Relaxed structures: CuIn6Sb2

The Cu and Sb atoms of CuIn6Sb2 were arranged in different patterns on the sites that they share. All patterns used one cell of 18 atoms with 6 of these sites, and the atoms and the lattice relaxed.

CuIn6Sb2 (P-62m), P-62m order with 50% unlike pairs, relaxed in r2SCAN (VASP):
{"group": "P-62m", "cell": {"a": 7.841, "c": 4.317}, "sites": [["Cu", "1a", 0, 0, 0], ["In", "3f", 0, 0.6286, 0], ["In", "3g", 0, 0.2362, 0.5], ["Sb", "2d", "1/3", "2/3", 0.5]]}

CuIn6Sb2 (P-62m), P-62m order with 50% unlike pairs, relaxed in PBEsol (GPAW):
{"group": "P-62m", "cell": {"a": 7.811, "c": 4.155}, "sites": [["Cu", "1a", 0, 0, 0], ["In", "3f", 0, 0.6256, 0], ["In", "3g", 0, 0.2375, 0.5], ["Sb", "2d", "1/3", "2/3", 0.5]]}

CuIn6Sb2 (P-62c), unstable to distortion according to a learned potential, relaxed in PBEsol (GPAW):
{"group": "P-62c", "cell": {"a": 7.911, "c": 8.254}, "sites": [["Cu", "2d", "1/3", "2/3", 0.75], ["In", "6g", 0, 0.5823, 0], ["In", "6h", 0.0496, 0.304, 0.75], ["Sb", "2a", 0, 0, 0], ["Sb", "2c", "1/3", "2/3", 0.25]]}

CuIn6Sb2 (P-6), relaxed in r2SCAN (VASP):
{"group": "P-6", "cell": {"a": 7.852, "c": 4.372}, "sites": [["Cu", "1f", "2/3", "1/3", 0.5], ["In", "3j", 0.4446, 0.4028, 0], ["In", "3k", 0.2959, 0.0322, 0.5], ["Sb", "1a", 0, 0, 0], ["Sb", "1d", "1/3", "2/3", 0.5]]}

CuIn6Sb2 (P-6), relaxed in PBEsol (GPAW):
{"group": "P-6", "cell": {"a": 7.792, "c": 4.24}, "sites": [["Cu", "1f", "2/3", "1/3", 0.5], ["In", "3j", 0.4421, 0.04, 0], ["In", "3k", 0.2945, 0.2638, 0.5], ["Sb", "1a", 0, 0, 0], ["Sb", "1d", "1/3", "2/3", 0.5]]}

CuIn6Sb2 (P-62m), P-62m order with 42% unlike pairs, unstable to distortion according to a learned potential, relaxed in r2SCAN (VASP):
{"group": "P-62m", "cell": {"a": 7.845, "c": 8.922}, "sites": [["Cu", "2c", "1/3", "2/3", 0], ["In", "3f", 0, 0.2947, 0], ["In", "3g", 0, 0.2612, 0.5], ["In", "6i", 0, 0.5916, 0.2162], ["Sb", "2d", "1/3", "2/3", 0.5], ["Sb", "2e", 0, 0, 0.2402]]}

CuIn6Sb2 (P-62m), P-62m order with 42% unlike pairs, unstable to distortion according to a learned potential, relaxed in PBEsol (GPAW):
{"group": "P-62m", "cell": {"a": 7.806, "c": 8.559}, "sites": [["Cu", "2c", "1/3", "2/3", 0], ["In", "3f", 0, 0.2973, 0], ["In", "3g", 0, 0.2584, 0.5], ["In", "6i", 0, 0.5909, 0.2227], ["Sb", "2d", "1/3", "2/3", 0.5], ["Sb", "2e", 0, 0, 0.2327]]}
